Relaxed structures: Ni4N

Biaxial strain was applied to Ni4N in the (001) plane. Positive strain is tensile. The atoms and the rest of the lattice relaxed, so that the only stress is the imposed one.

Ni4N (P-43m), relaxed in LDA (CP2K):
{"group": "P-43m", "cell": {"a": 3.679}, "sites": [["N", "1a", 0, 0, 0], ["Ni", "4e", 0.2692, 0.2692, 0.2692]]}

Ni4N (P-43m), -1% biaxial strain in the (001) plane, relaxed in PBE (VASP):
{"group": "P-42m", "cell": {"a": 3.741, "c": 3.851}, "sites": [["N", "1a", 0, 0, 0], ["Ni", "4n", 0.2671, 0.2671, 0.2701]]}

Ni4N (P-43m), -1% biaxial strain in the (001) plane, relaxed in LDA (CP2K):
{"group": "P-42m", "cell": {"a": 3.642, "c": 3.75}, "sites": [["N", "1a", 0, 0, 0], ["Ni", "4n", 0.2683, 0.2683, 0.2711]]}

Ni4N (P-43m), +1% biaxial strain in the (001) plane, relaxed in PBE (VASP):
{"group": "P-42m", "cell": {"a": 3.816, "c": 3.706}, "sites": [["N", "1a", 0, 0, 0], ["Ni", "4n", 0.269, 0.269, 0.2662]]}

Ni4N (P-43m), +1% biaxial strain in the (001) plane, relaxed in LDA (CP2K):
{"group": "P-42m", "cell": {"a": 3.716, "c": 3.608}, "sites": [["N", "1a", 0, 0, 0], ["Ni", "4n", 0.2701, 0.2701, 0.2674]]}

Ni4N (P-43m), +2% biaxial strain in the (001) plane, relaxed in PBE (VASP):
{"group": "P-42m", "cell": {"a": 3.854, "c": 3.634}, "sites": [["N", "1a", 0, 0, 0], ["Ni", "4n", 0.2697, 0.2697, 0.2643]]}

Ni4N (P-43m), +2% biaxial strain in the (001) plane, relaxed in LDA (CP2K):
{"group": "P-42m", "cell": {"a": 3.752, "c": 3.539}, "sites": [["N", "1a", 0, 0, 0], ["Ni", "4n", 0.2707, 0.2707, 0.2657]]}

Ni4N (P-43m), +2% biaxial strain in the (001) plane, other dimensions held, relaxed in PBE (VASP):
{"group": "P-42m", "cell": {"a": 3.854, "c": 3.778}, "sites": [["N", "1a", 0, 0, 0], ["Ni", "4n", 0.2673, 0.2673, 0.2652]]}

Ni4N (P-43m), +2% biaxial strain in the (001) plane, other dimensions held, relaxed in LDA (CP2K):
{"group": "P-42m", "cell": {"a": 3.752, "c": 3.679}, "sites": [["N", "1a", 0, 0, 0], ["Ni", "4n", 0.2687, 0.2687, 0.2667]]}
